Relaxed structures: MgPtO3

Films of MgPtO3 with (11-20) faces were cut to different thicknesses. Each has the bulk's composition, and bare surfaces. The in-plane lattice was held at the bulk's, and all atoms relaxed.

The (11-20) surface of MgPtO3 (R3c), 5.2 Å film, relaxed in r2SCAN (VASP):
20
Lattice="7.5075 -0.017 0 -0.4296 5.4457 0 0 0 17.6343" pbc="T T F"
O 3.691 4.733 6.642
O 6.395 1.171 6.674
O 1.611 3.088 6.783
Pt 5.567 4.917 7.218
Mg 3.501 2.714 7.343
Mg -0.141 2.646 7.623
Pt 1.896 4.848 7.608
O 5.401 3.096 7.721
O -0.058 4.709 8.147
O 3.001 1.123 8.516
O 2.786 3.846 9.118
O 0.156 1.986 9.487
O 5.616 0.373 9.913
Pt 2.111 2.125 10.026
Mg -0.356 5.369 10.011
Mg 3.715 -0.009 10.291
Pt 5.782 2.194 10.416
O 1.826 0.365 10.851
O 3.906 2.01 10.992
O 6.18 3.894 10.96

The (11-20) surface of MgPtO3 (R3c), 5.2 Å film, relaxed in PBEsol (VASP):
20
Lattice="7.4961 -0.0013 0 -0.4175 5.4305 0 0 0 17.6343" pbc="T T F"
O 6.358 1.187 6.675
O 3.7 4.722 6.655
O 1.625 3.1 6.753
Pt 5.56 4.919 7.236
Mg 3.503 2.696 7.359
Mg -0.113 2.629 7.609
Pt 1.897 4.85 7.594
O 5.414 3.1 7.745
O -0.048 4.73 8.127
O 2.99 1.089 8.493
O 2.781 3.804 9.141
O 0.16 2.015 9.507
O 5.623 0.385 9.889
Pt 2.106 2.134 10.041
Mg -0.322 5.345 10.025
Mg 3.294 5.411 10.275
Pt 5.769 2.204 10.399
O 1.834 0.385 10.881
O 3.909 2.006 10.979
O 6.15 3.902 10.96

The (11-20) surface of MgPtO3 (R3c), 7.7 Å film, relaxed in r2SCAN (VASP):
30
Lattice="7.5075 -0.017 0 -0.4296 5.4457 0 0 0 20.2098" pbc="T T F"
O 6.401 1.117 6.504
O 1.615 3.119 6.756
O 3.715 4.781 6.803
Mg -0.183 2.658 7.461
Mg 3.498 2.721 7.455
Pt 5.541 5.064 7.545
Pt 1.889 4.864 7.632
O 5.349 3.034 8.244
O -0.043 4.685 8.244
O 2.919 1.163 8.57
O 2.684 3.826 9.151
O 0.204 1.966 9.323
O 5.612 0.239 9.412
Pt 2.071 2.181 10.138
Pt 5.824 2.172 10.072
Mg -0.393 5.44 10.054
Mg 3.361 5.432 10.156
O 1.859 0.247 10.798
O 3.958 1.957 10.887
O 6.438 3.817 11.058
O 6.672 1.154 11.639
O 1.595 3.043 11.966
O 3.71 4.676 11.966
Pt 5.643 4.855 12.578
Mg 3.571 2.649 12.749
Pt 1.787 5.072 12.665
Mg 7.252 2.713 12.755
O -0.039 4.79 13.407
O 5.369 3.111 13.454
O 2.648 1.126 13.706

The (11-20) surface of MgPtO3 (R3c), 7.7 Å film, relaxed in PBEsol (VASP):
30
Lattice="7.4961 -0.0013 0 -0.4175 5.4305 0 0 0 20.2098" pbc="T T F"
O 6.391 1.114 6.505
O 1.626 3.143 6.724
O 3.716 4.789 6.813
Mg -0.154 2.645 7.449
Mg 3.485 2.718 7.463
Pt 5.538 5.049 7.531
Pt 1.89 4.876 7.617
O 5.36 3.04 8.23
O -0.039 4.688 8.214
O 2.904 1.161 8.578
O 2.676 3.795 9.165
O 0.214 1.964 9.329
O 5.612 0.256 9.402
Pt 5.818 2.176 10.059
Mg -0.374 5.403 10.055
Pt 2.07 2.177 10.151
Mg 3.374 5.402 10.155
O 1.864 0.257 10.808
O 3.962 1.964 10.881
O 6.424 3.794 11.045
O 6.652 1.16 11.632
O 1.611 3.041 11.98
O 3.709 4.687 11.996
Pt 5.638 4.875 12.593
Mg 7.233 2.718 12.747
Pt 1.79 5.05 12.678
Mg 3.594 2.645 12.76
O -0.032 4.79 13.397
O 5.374 3.142 13.486
O 2.643 1.115 13.705

The (11-20) surface of MgPtO3 (R3c), 10.3 Å film, relaxed in r2SCAN (VASP):
40
Lattice="7.5075 -0.017 0 -0.4296 5.4457 0 0 0 22.7853" pbc="T T F"
O 6.388 1.115 6.508
O 1.61 3.126 6.751
O 3.716 4.775 6.8
Mg 3.509 2.742 7.442
Mg -0.186 2.649 7.462
Pt 1.874 4.876 7.611
Pt 5.543 5.063 7.559
O -0.044 4.684 8.25
O 5.362 3.027 8.269
O 2.895 1.179 8.551
O 2.679 3.868 9.127
O 0.198 1.945 9.324
O 5.595 0.221 9.421
Mg 3.746 0.037 10.135
Pt 2.065 2.21 10.09
Pt 5.828 2.159 10.081
Mg -0.391 5.387 10.091
O 1.825 0.347 10.884
O 3.95 1.987 10.861
O 6.425 3.8 11.123
O 6.64 1.077 11.662
O 1.61 3.07 11.901
O 3.735 4.71 11.924
Mg -0.176 2.664 12.694
Mg 3.531 2.76 12.651
Pt 1.85 4.933 12.695
Pt 5.613 4.882 12.705
O 5.38 2.944 13.364
O -0.017 4.668 13.461
O 2.894 1.145 13.658
O 2.68 3.902 14.234
O 5.577 0.304 14.516
O 0.171 1.961 14.536
Pt 2.089 2.153 15.175
Pt 5.758 2.34 15.226
Mg 3.723 0.02 15.343
Mg -0.401 5.372 15.323
O 1.824 0.403 16.034
O 3.931 2.052 15.986
O 6.173 3.838 16.278

The (11-20) surface of MgPtO3 (R3c), 10.3 Å film, relaxed in PBEsol (VASP):
40
Lattice="7.4961 -0.0013 0 -0.4175 5.4305 0 0 0 22.7853" pbc="T T F"
O 6.339 1.131 6.518
O 1.62 3.138 6.724
O 3.714 4.783 6.808
Mg 3.505 2.731 7.439
Mg -0.164 2.641 7.454
Pt 1.878 4.877 7.603
Pt 5.531 5.057 7.56
O -0.04 4.682 8.226
O 5.371 3.042 8.271
O 2.886 1.171 8.551
O 2.678 3.837 9.137
O 0.209 1.952 9.335
O 5.601 0.252 9.426
Mg 3.748 0.023 10.129
Pt 2.069 2.204 10.095
Pt 5.824 2.172 10.081
Mg -0.363 5.364 10.086
O 1.832 0.344 10.893
O 3.953 1.98 10.852
O 6.416 3.803 11.128
O 6.625 1.088 11.657
O 1.623 3.06 11.893
O 3.744 4.696 11.933
Mg -0.154 2.649 12.699
Mg 3.539 2.738 12.656
Pt 1.86 4.919 12.691
Pt 5.615 4.887 12.704
O 5.393 2.967 13.359
O 0 4.668 13.45
O 2.886 1.122 13.649
O 2.677 3.887 14.234
O 5.58 0.327 14.514
O 0.169 1.967 14.559
Pt 2.087 2.161 15.183
Pt 5.74 2.342 15.225
Mg 3.713 0.015 15.347
Mg -0.373 5.356 15.331
O 3.923 2.067 15.977
O 1.829 0.423 16.061
O 6.13 3.847 16.267
